Trigonal KMgSbCl6 from first principles

The starting structure is a calculated one from the Alexandria database (agm005073996).

Method
Structure relaxed by HSE06 in our DFT code. Relaxed separately: r2SCAN (our DFT code).

Computing times, on virtual CPUs of a shared AMD EPYC server
Method | k-points | One run
HSE06 (our DFT code) | 3×3×3 | 1.8 min on 1 CPU
r2SCAN (our DFT code) | 4×4×4 | 45 s on 1 CPU
SCAN (VASP) | 4×4×4 | not given
OFR2 (VASP) | 4×4×4 | not given
ωB97X (VASP) | 3×3×3 | not given
One run is the wall time to compute the 9-atom cell from scratch, at fixed geometry with those k-points, plus any analysis of its bands, orbitals and charges, which differs between methods. Semilocal runs correct the energies, forces and stresses of HSE06 (our DFT code) and ωB97X (VASP) for a coarse k-mesh, and a single run's time leaves them out.

Spin-orbit coupling is left out of the properties listed below, though the crystal holds Sb.

Structure
The crystal is trigonal (P312). Its primitive cell in JSON:
{"lattice_angstrom": [[6.7475, 0.0, 0.0], [-3.3738, 5.8435, 0.0], [0.0, 0.0, 6.9446]], "species": ["Mg", "Cl", "Cl", "Cl", "Cl", "Cl", "Cl", "K", "Sb"], "fractional": [[0.3333, 0.6667, 0.5], [0.0162, 0.3771, 0.2897], [0.6229, 0.6391, 0.2897], [0.3609, 0.9838, 0.2897], [0.6229, 0.9838, 0.7103], [0.3609, 0.3771, 0.7103], [0.0162, 0.6391, 0.7103], [0.0, 0.0, 0.0], [0.6667, 0.3333, 0.5]]}

Properties
Property | Method and value
Band gap (eV) | HSE06 gives 4.28, r2SCAN gives 3.74
Formation energy (eV/atom) | HSE06 gives −1.548, r2SCAN gives −1.676
Volume per atom (Å³) | HSE06 gives 30.42, r2SCAN gives 29.71
Bulk modulus (GPa) | HSE06 gives 16, r2SCAN gives 17

In HSE06 the gap is indirect. ωB97X typically makes a semiconductor's gap 4.2 eV too wide. The hybrid ωB97X in the program VASP disagrees on the band gap, giving 8.74 eV. Local-orbital PBEsol+D3(BJ) in the program SIESTA disagrees on the volume per atom, giving 26.49 Å³.

Stability
At 0 K, PBEsol in our DFT code finds no imaginary vibration at the zone centre, though local-orbital PBEsol+D3(BJ) in the program SIESTA finds it unstable, with imaginary vibration at the zone centre (down to 44i cm⁻¹).